Relaxed structures: In2Ge2O7

In In2Ge2O7, one Ge atom in 8 was replaced by P, Co or Se. All runs used one cell of 44 atoms, in which the atoms and the lattice relaxed.

In2Ge2O7 (C2/m), relaxed in HISS:
{"group": "C2/m", "cell": {"a": 6.65, "b": 8.771, "c": 4.923, "beta": 102.76}, "sites": [["Ge", "4i", 0.2329, 0, 0.4059], ["In", "4g", 0, 0.3081, 0], ["O", "2c", 0, 0, 0.5], ["O", "4i", 0.0919, 0.5, 0.2745], ["O", "8j", 0.2381, 0.1641, 0.209]]}

P substituting for Ge in In2Ge2O7 (C2/m), 1 in 8, relaxed in r2SCAN:
44
Lattice="4.4276 4.4281 -4.7837 4.4276 -4.4281 -4.7837 -4.5758 0 -9.5827" pbc="T T T"
P 5.157 0 -17.084
O 3.734 0 -16.508
Ge 1.899 0 -16.193
O 1.821 -1.504 -15.241
O 1.821 1.504 -15.241
In -0.168 -1.748 -14.326
In -0.168 1.748 -14.326
O 4.664 -1.496 -13.372
O 4.664 1.496 -13.372
O 1.001 -3.169 -13.159
O 1.001 3.169 -13.159
O 6.812 0 -13.083
O 0.088 0 -13.036
Ge 4.411 0 -12.474
O 2.67 0 -12.326
Ge 1.107 0 -11.604
Ge 7.762 0 -11.589
O 5.078 0 -10.855
O -1.711 0 -10.815
O 0.819 -1.438 -10.648
O 0.819 1.438 -10.648
In 2.163 -2.715 -9.619
In -1.135 -1.681 -9.595
In 5.502 -1.708 -9.585
In -1.135 1.681 -9.595
In 5.502 1.708 -9.585
In 2.163 2.715 -9.619
O 3.515 -1.445 -8.561
O 3.515 1.445 -8.561
O -0.678 0 -8.34
O 5.976 0 -8.292
Ge 3.287 0 -7.601
O 1.761 0 -6.766
Ge 0.019 0 -6.736
O -2.748 0 -6.284
O 4.347 0 -6.168
O 3.072 -2.976 -5.85
O -0.354 -1.465 -5.838
O -0.354 1.465 -5.838
O 3.072 2.976 -5.85
O 2.478 -1.496 -3.761
O 2.478 1.496 -3.761
Ge 2.216 0 -2.864
O 0.482 0 -2.728

P substituting for Ge in In2Ge2O7 (C2/m), 1 in 8, relaxed in PBEsol:
44
Lattice="4.3818 4.447 -4.7902 4.3818 -4.447 -4.7902 -4.5639 0 -9.6283" pbc="T T T"
P 5.098 0 -17.137
O 3.665 0 -16.58
Ge 1.816 0 -16.243
O 1.77 -1.52 -15.291
O 1.77 1.52 -15.291
In -0.193 -1.765 -14.366
In -0.193 1.765 -14.366
O 4.592 -1.528 -13.404
O 4.592 1.528 -13.404
O 1.004 -3.179 -13.207
O 1.004 3.179 -13.207
O -0.007 0 -13.055
O 6.658 0 -13.084
O 2.608 0 -12.451
Ge 4.379 0 -12.52
Ge 1.077 0 -11.645
Ge 7.689 0 -11.619
O 4.979 0 -10.861
O -1.776 0 -10.832
O 0.781 -1.451 -10.694
O 0.781 1.451 -10.694
In 2.116 -2.723 -9.646
In -1.164 -1.676 -9.621
In 5.436 -1.713 -9.608
In -1.164 1.676 -9.621
In 5.436 1.713 -9.608
In 2.116 2.723 -9.646
O 3.462 -1.464 -8.571
O 3.462 1.464 -8.571
O -0.656 0 -8.38
O 5.885 0 -8.313
Ge 3.255 0 -7.618
Ge 0.001 0 -6.749
O 1.755 0 -6.715
O -2.716 0 -6.312
O 4.325 0 -6.168
O 3.047 -2.988 -5.864
O -0.373 -1.484 -5.86
O -0.373 1.484 -5.86
O 3.047 2.988 -5.864
O 2.458 -1.533 -3.758
O 2.458 1.533 -3.758
O 0.46 0 -2.853
Ge 2.225 0 -2.883

P substituting for Ge in In2Ge2O7 (C2/m), 1 in 8, relaxed in r2SCAN+rVV10:
44
Lattice="4.3948 4.4084 -4.7557 4.3948 -4.4084 -4.7557 -4.5867 0 -9.5681" pbc="T T T"
P 5.109 0 -17.021
O 3.677 0 -16.477
Ge 1.841 0 -16.152
O 1.77 -1.501 -15.203
O 1.77 1.501 -15.203
In -0.206 -1.749 -14.285
In -0.206 1.749 -14.285
O 4.6 -1.502 -13.302
O 4.6 1.502 -13.302
O 1.001 -3.149 -13.123
O 1.001 3.149 -13.123
O 0.025 0 -12.992
O 6.72 0 -13.019
Ge 4.357 0 -12.415
O 2.608 0 -12.319
Ge 1.058 0 -11.571
Ge 7.702 0 -11.546
O -1.77 0 -10.769
O 4.997 0 -10.79
O 0.767 -1.441 -10.625
O 0.767 1.441 -10.625
In 2.116 -2.692 -9.579
In -1.178 -1.675 -9.552
In -1.178 1.675 -9.552
In 2.116 2.692 -9.579
In 5.45 -1.709 -9.539
In 5.45 1.709 -9.539
O 3.469 -1.445 -8.508
O 3.469 1.445 -8.508
O -0.67 0 -8.32
O 5.929 0 -8.262
Ge 3.249 0 -7.552
Ge -0.002 0 -6.709
O 1.741 0 -6.683
O -2.747 0 -6.267
O 4.322 0 -6.132
O 3.045 -2.96 -5.833
O -0.381 -1.471 -5.827
O -0.381 1.471 -5.827
O 3.045 2.96 -5.833
O 2.467 -1.508 -3.727
O 2.467 1.508 -3.727
O 0.467 0 -2.784
Ge 2.212 0 -2.847

Co substituting for Ge in In2Ge2O7 (C2/m), 1 in 8, spin-polarized, relaxed in r2SCAN:
44
Lattice="4.3882 4.4299 -4.84 4.3882 -4.4299 -4.84 -4.5332 0 -9.6938" pbc="T T T"
O 3.664 0 -16.884
Ge 1.934 0 -16.474
O 1.809 -1.495 -15.561
O 1.809 1.495 -15.561
In -0.137 -1.713 -14.521
In -0.137 1.713 -14.521
O 1.235 -2.948 -13.491
O 4.57 -1.485 -13.51
O 4.57 1.485 -13.51
O 1.235 2.948 -13.491
O 0.07 0 -13.163
O 6.723 0 -13.136
Ge 4.344 0 -12.589
O 2.612 0 -12.384
Ge 1.037 0 -11.687
Ge 7.701 0 -11.676
O -1.637 0 -10.976
O 5.013 0 -10.97
O 0.775 -1.442 -10.724
O 0.775 1.442 -10.724
In 2.118 -2.729 -9.678
In -1.198 -1.691 -9.68
In 5.449 -1.705 -9.694
In -1.198 1.691 -9.68
In 5.449 1.705 -9.694
In 2.118 2.729 -9.678
O 3.458 -1.451 -8.64
O 3.458 1.451 -8.64
O -0.747 0 -8.387
O 5.808 0 -8.406
Co -3.456 0 -7.685
Ge 3.227 0 -7.686
O 1.674 0 -6.927
Ge -0.064 0 -6.778
O 4.225 0 -6.219
O -2.539 0 -6.139
O 3.051 -2.985 -5.875
O -0.33 -1.481 -5.862
O -0.33 1.481 -5.862
O 3.051 2.985 -5.875
O 2.451 -1.482 -3.835
O 2.451 1.482 -3.835
Ge 2.228 0 -2.904
O 0.497 0 -2.7

Co substituting for Ge in In2Ge2O7 (C2/m), 1 in 8, spin-polarized, relaxed in PBEsol:
44
Lattice="4.3237 4.4643 -4.8492 4.3237 -4.4643 -4.8492 -4.5018 0 -9.7443" pbc="T T T"
O 3.602 0 -16.81
Ge 1.816 0 -16.506
O 1.738 -1.531 -15.615
O 1.738 1.531 -15.615
In -0.168 -1.736 -14.574
In -0.168 1.736 -14.574
O 4.49 -1.517 -13.571
O 4.49 1.517 -13.571
O 1.178 -2.98 -13.524
O 1.178 2.98 -13.524
O -0.034 0 -13.192
O 6.529 0 -13.143
Ge 4.319 0 -12.656
O 2.545 0 -12.56
Ge 1.019 0 -11.748
Ge 7.597 0 -11.717
O -1.705 0 -11.004
O 4.874 0 -10.979
O 0.749 -1.452 -10.787
O 0.749 1.452 -10.787
In 2.072 -2.741 -9.716
In -1.207 -1.69 -9.724
In 5.362 -1.702 -9.717
In -1.207 1.69 -9.724
In 5.362 1.702 -9.717
In 2.072 2.741 -9.716
O 3.388 -1.461 -8.645
O 3.388 1.461 -8.645
O -0.714 0 -8.445
O 5.775 0 -8.444
Co -3.429 0 -7.705
Ge 3.135 0 -7.694
Ge -0.151 0 -6.774
O 1.627 0 -6.84
O 4.211 0 -6.251
O -2.401 0 -6.199
O 3.013 -3.01 -5.907
O -0.344 -1.53 -5.886
O -0.344 1.53 -5.886
O 3.013 3.01 -5.907
O 2.422 -1.521 -3.845
O 2.422 1.521 -3.845
O 0.464 0 -2.857
Ge 2.236 0 -2.936

Co substituting for Ge in In2Ge2O7 (C2/m), 1 in 8, spin-polarized, relaxed in r2SCAN+rVV10:
44
Lattice="4.3636 4.4113 -4.8186 4.3636 -4.4113 -4.8186 -4.535 0 -9.6757" pbc="T T T"
O 3.62 0 -16.782
Ge 1.875 0 -16.421
O 1.765 -1.504 -15.521
O 1.765 1.504 -15.521
In -0.162 -1.717 -14.477
In -0.162 1.717 -14.477
O 4.536 -1.493 -13.459
O 4.536 1.493 -13.459
O 1.209 -2.931 -13.432
O 1.209 2.931 -13.432
O 0.02 0 -13.122
O 6.649 0 -13.081
Ge 4.319 0 -12.55
O 2.574 0 -12.414
Ge 1.022 0 -11.67
Ge 7.66 0 -11.645
O -1.685 0 -10.934
O 4.942 0 -10.917
O 0.755 -1.438 -10.709
O 0.755 1.438 -10.709
In -1.211 -1.688 -9.656
In 5.412 -1.702 -9.657
In -1.211 1.688 -9.656
In 5.412 1.702 -9.657
In 2.093 -2.709 -9.649
In 2.093 2.709 -9.649
O 3.429 -1.45 -8.594
O 3.429 1.45 -8.594
O -0.728 0 -8.379
O 5.792 0 -8.385
Co -3.462 0 -7.654
Ge 3.195 0 -7.644
Ge -0.086 0 -6.758
O 1.662 0 -6.846
O 4.22 0 -6.196
O -2.516 0 -6.129
O 3.032 -2.97 -5.866
O -0.347 -1.489 -5.856
O -0.347 1.489 -5.856
O 3.032 2.97 -5.866
O 2.443 -1.491 -3.812
O 2.443 1.491 -3.812
Ge 2.227 0 -2.895
O 0.483 0 -2.758

Co substituting for Ge in In2Ge2O7 (C2/m), 1 in 8, spin-polarized, relaxed in HSE06:
44
Lattice="4.3886 4.4367 -4.8499 4.3886 -4.4367 -4.8499 -4.5067 0 -9.6892" pbc="T T T"
O 3.689 0 -16.916
Ge 1.965 0 -16.477
O 1.842 -1.484 -15.554
O 1.842 1.484 -15.554
In -0.113 -1.708 -14.529
In -0.113 1.708 -14.529
O 1.244 -2.967 -13.513
O 4.577 -1.474 -13.534
O 4.577 1.474 -13.534
O 1.244 2.967 -13.513
O 0.109 0 -13.175
O 6.755 0 -13.163
Ge 4.35 0 -12.604
O 2.635 0 -12.331
Ge 1.044 0 -11.679
Ge 7.696 0 -11.681
O -1.575 0 -10.994
O 5.057 0 -11
O 0.793 -1.441 -10.717
O 0.793 1.441 -10.717
In 2.131 -2.742 -9.691
In -1.179 -1.687 -9.68
In 5.456 -1.701 -9.709
In -1.179 1.687 -9.68
In 5.456 1.701 -9.709
In 2.131 2.742 -9.691
O 3.467 -1.448 -8.669
O 3.467 1.448 -8.669
O -0.751 0 -8.38
O 5.8 0 -8.409
Co -3.444 0 -7.693
Ge 3.242 0 -7.713
O 1.678 0 -6.984
Ge -0.048 0 -6.78
O 4.223 0 -6.236
O -2.531 0 -6.147
O 3.054 -2.992 -5.872
O -0.309 -1.471 -5.854
O -0.309 1.471 -5.854
O 3.054 2.992 -5.872
O 2.445 -1.471 -3.852
O 2.445 1.471 -3.852
Ge 2.225 0 -2.911
O 0.512 0 -2.628

Co substituting for Ge in In2Ge2O7 (C2/m), 1 in 8, spin-polarized, relaxed in HISS:
44
Lattice="4.3926 4.3964 -4.8246 4.3926 -4.3964 -4.8246 -4.4867 0 -9.6167" pbc="T T T"
O 3.751 0 -16.865
Ge 2.068 0 -16.397
O 1.878 -1.45 -15.464
O 1.878 1.45 -15.464
O 1.265 -2.931 -13.449
O 4.581 -1.443 -13.448
O 4.581 1.443 -13.448
O 1.265 2.931 -13.449
O 0.201 0 -13.116
O 6.843 0 -13.116
Ge 4.336 0 -12.505
O 2.675 0 -12.091
Ge 1.04 0 -11.588
Ge 7.684 0 -11.596
O 5.129 0 -10.957
O -1.49 0 -10.946
O 0.8 -1.434 -10.632
O 0.8 1.434 -10.632
In 2.146 -2.714 -9.627
In -1.162 -1.679 -9.623
In 5.464 -1.686 -9.649
In -1.162 1.679 -9.623
In 5.464 1.686 -9.649
In 2.146 2.714 -9.627
O 3.492 -1.436 -8.625
O 3.492 1.436 -8.625
O -0.818 0 -8.311
O 5.799 0 -8.343
Co -3.39 0 -7.662
Ge 3.247 0 -7.676
O 1.631 0 -7.115
Ge -0.049 0 -6.753
O 4.134 0 -6.171
O -2.536 0 -6.101
O 3.041 -2.957 -5.826
O -0.29 -1.448 -5.815
O -0.29 1.448 -5.815
O 3.041 2.957 -5.826
In 4.39 -1.683 -4.828
In 4.39 1.683 -4.828
O 2.429 -1.44 -3.824
O 2.429 1.44 -3.824
Ge 2.193 0 -2.873
O 0.539 0 -2.429

Se substituting for Ge in In2Ge2O7 (C2/m), 1 in 8, relaxed in r2SCAN (doubtful):
44
Lattice="4.3335 4.4203 -4.8883 4.3335 -4.4203 -4.8883 -4.5137 0 -9.8259" pbc="T T T"
O 3.691 0 -17.662
Ge 2.078 0 -16.8
O 1.92 -1.446 -15.839
O 1.92 1.446 -15.839
O 5.446 0 -15.633
O 1.178 -2.904 -13.792
O 1.178 2.904 -13.792
O 4.486 -1.522 -13.47
O 4.486 1.522 -13.47
O -0.04 0 -13.373
O 6.898 0 -13.313
Ge 4.11 0 -12.659
O 2.393 0 -12.566
Ge 0.816 0 -11.797
Ge 7.65 0 -11.745
O -1.343 0 -11.197
O 4.851 0 -11.072
O 0.765 -1.484 -10.838
O 0.765 1.484 -10.838
In -1.158 -1.731 -9.803
In 5.32 -1.708 -9.835
In -1.158 1.731 -9.803
In 5.32 1.708 -9.835
In 2.033 -2.764 -9.711
In 2.033 2.764 -9.711
O 3.408 -1.464 -8.732
O 3.408 1.464 -8.732
O -0.694 0 -8.515
O 5.694 0 -8.487
Se -3.265 0 -7.792
Ge 3.252 0 -7.785
O 1.704 0 -6.984
Ge -0.013 0 -6.901
O 4.183 0 -6.282
O 2.931 -2.952 -5.968
O -0.434 -1.428 -5.963
O -0.434 1.428 -5.963
O 2.931 2.952 -5.968
In 4.312 -1.69 -4.954
In 4.312 1.69 -4.954
O 2.33 -1.456 -3.906
O 2.33 1.456 -3.906
Ge 2.262 0 -2.914
O 0.7 0 -2.108

Se substituting for Ge in In2Ge2O7 (C2/m), 1 in 8, relaxed in PBEsol:
44
Lattice="4.2574 4.4622 -4.8908 4.2574 -4.4622 -4.8908 -4.5232 0 -9.9095" pbc="T T T"
O 3.469 0 -17.723
Ge 1.839 0 -16.844
O 1.775 -1.485 -15.903
O 1.775 1.485 -15.903
O 5.341 0 -15.706
O 1.075 -2.899 -13.822
O 1.075 2.899 -13.822
O 4.354 -1.53 -13.518
O 4.354 1.53 -13.518
O -0.187 0 -13.434
O 6.772 0 -13.365
O 2.233 0 -12.674
Ge 3.965 0 -12.705
Ge 0.678 0 -11.817
Ge 7.533 0 -11.79
O -1.351 0 -11.253
O 4.716 0 -11.111
O 0.696 -1.507 -10.863
O 0.696 1.507 -10.863
In 5.212 -1.726 -9.896
In 5.212 1.726 -9.896
In 1.966 -2.801 -9.755
In -1.214 -1.753 -9.837
In -1.214 1.753 -9.837
In 1.966 2.801 -9.755
O 3.333 -1.504 -8.779
O 3.333 1.504 -8.779
O -0.795 0 -8.533
O 5.49 0 -8.498
Ge 3.263 0 -7.861
Se -3.322 0 -7.847
O 1.706 0 -7.025
Ge -0.019 0 -6.947
O 4.169 0 -6.304
O 2.878 -2.984 -6.006
O -0.443 -1.445 -6.017
O -0.443 1.445 -6.017
O 2.878 2.984 -6.006
In 4.24 -1.718 -4.964
In 4.24 1.718 -4.964
O 2.284 -1.485 -3.941
O 2.284 1.485 -3.941
Ge 2.298 0 -2.954
O 0.747 0 -2.081

Se substituting for Ge in In2Ge2O7 (C2/m), 1 in 8, relaxed in r2SCAN+rVV10:
44
Lattice="4.306 4.3949 -4.8643 4.306 -4.3949 -4.8643 -4.5159 0 -9.8051" pbc="T T T"
O 3.641 0 -17.628
Ge 2.034 0 -16.753
O 1.88 -1.448 -15.795
O 1.88 1.448 -15.795
O 5.312 0 -15.559
O 1.158 -2.877 -13.72
O 1.158 2.877 -13.72
O 4.454 -1.53 -13.396
O 4.454 1.53 -13.396
O -0.087 0 -13.338
O 6.861 0 -13.277
O 2.345 0 -12.582
Ge 4.065 0 -12.609
Ge 0.784 0 -11.772
Ge 7.598 0 -11.704
O -1.351 0 -11.157
O 4.783 0 -11.018
O 0.747 -1.487 -10.824
O 0.747 1.487 -10.824
In -1.168 -1.729 -9.772
In 5.27 -1.706 -9.797
In -1.168 1.729 -9.772
In 5.27 1.706 -9.797
In 2 -2.744 -9.679
In 2 2.744 -9.679
O 3.371 -1.463 -8.686
O 3.371 1.463 -8.686
O -0.664 0 -8.516
O 5.65 0 -8.458
Se -3.259 0 -7.745
Ge 3.228 0 -7.739
Ge -0.022 0 -6.892
O 1.697 0 -6.9
O 4.174 0 -6.249
O 2.897 -2.925 -5.961
O -0.466 -1.426 -5.961
O -0.466 1.426 -5.961
O 2.897 2.925 -5.961
In 4.289 -1.696 -4.931
In 4.289 1.696 -4.931
O 2.31 -1.459 -3.882
O 2.31 1.459 -3.882
Ge 2.26 0 -2.896
O 0.705 0 -2.069

Se substituting for Ge in In2Ge2O7 (C2/m), 1 in 8, relaxed in HSE06 (doubtful: this method may have relaxed the cell to another structure than the given one):
44
Lattice="4.3666 4.4099 -4.9211 4.3666 -4.4099 -4.9211 -4.5157 0 -9.8631" pbc="T T T"
O 3.73 0 -17.722
Ge 2.125 0 -16.869
O 1.957 -1.427 -15.886
O 1.957 1.427 -15.886
O 5.695 0 -15.687
O 1.168 -2.997 -13.97
O 1.168 2.997 -13.97
O 4.518 -1.515 -13.57
O 4.518 1.515 -13.57
O 0.084 0 -13.456
O 6.922 0 -13.317
Ge 4.199 0 -12.729
O 2.493 0 -12.519
Ge 0.883 0 -11.854
Ge 7.683 0 -11.77
O -1.34 0 -11.273
O 4.961 0 -11.147
O 0.786 -1.47 -10.886
O 0.786 1.47 -10.886
In -1.123 -1.721 -9.876
In 5.375 -1.701 -9.878
In -1.123 1.721 -9.876
In 5.375 1.701 -9.878
In 2.083 -2.773 -9.76
In 2.083 2.773 -9.76
O 3.459 -1.463 -8.8
O 3.459 1.463 -8.8
O -0.795 0 -8.518
O 5.721 0 -8.502
Se -3.298 0 -7.948
Ge 3.279 0 -7.857
O 1.679 0 -7.197
Ge -0.017 0 -6.934
O 4.151 0 -6.317
O -0.367 -1.422 -5.969
O -0.367 1.422 -5.969
O 2.964 -2.946 -5.945
O 2.964 2.946 -5.945
In 4.325 -1.659 -4.977
In 4.325 1.659 -4.977
O 2.354 -1.436 -3.909
O 2.354 1.436 -3.909
Ge 2.216 0 -2.907
O 0.663 0 -2.128

Se substituting for Ge in In2Ge2O7 (C2/m), 1 in 8, relaxed in HISS (doubtful: this method may have relaxed the cell to another structure than the given one):
44
Lattice="4.3727 4.3642 -4.9086 4.3727 -4.3642 -4.9086 -4.4936 0 -9.8126" pbc="T T T"
O 3.766 0 -17.644
Ge 2.178 0 -16.804
O 1.995 -1.405 -15.816
O 1.995 1.405 -15.816
O 5.749 0 -15.595
O 1.173 -3.004 -13.958
O 1.173 3.004 -13.958
O 4.541 -1.511 -13.529
O 4.541 1.511 -13.529
O 0.168 0 -13.399
O 6.878 0 -13.23
Ge 4.271 0 -12.69
O 2.577 0 -12.43
Ge 0.973 0 -11.825
Ge 7.668 0 -11.715
O -1.371 0 -11.211
O 5.003 0 -11.104
O 0.812 -1.444 -10.857
O 0.812 1.444 -10.857
In -1.089 -1.697 -9.852
In -1.089 1.697 -9.852
In 5.391 -1.686 -9.829
In 5.391 1.686 -9.829
In 2.105 -2.74 -9.722
In 2.105 2.74 -9.722
O 3.478 -1.446 -8.765
O 3.478 1.446 -8.765
O -0.801 0 -8.483
O 5.74 0 -8.461
Se -3.292 0 -7.955
Ge 3.274 0 -7.825
O 1.658 0 -7.244
Ge -0.017 0 -6.912
O 4.117 0 -6.285
O 2.972 -2.914 -5.898
O -0.34 -1.403 -5.933
O -0.34 1.403 -5.933
O 2.972 2.914 -5.898
In 4.321 -1.634 -4.953
In 4.321 1.634 -4.953
O 2.366 -1.413 -3.881
O 2.366 1.413 -3.881
Ge 2.182 0 -2.875
O 0.61 0 -2.188
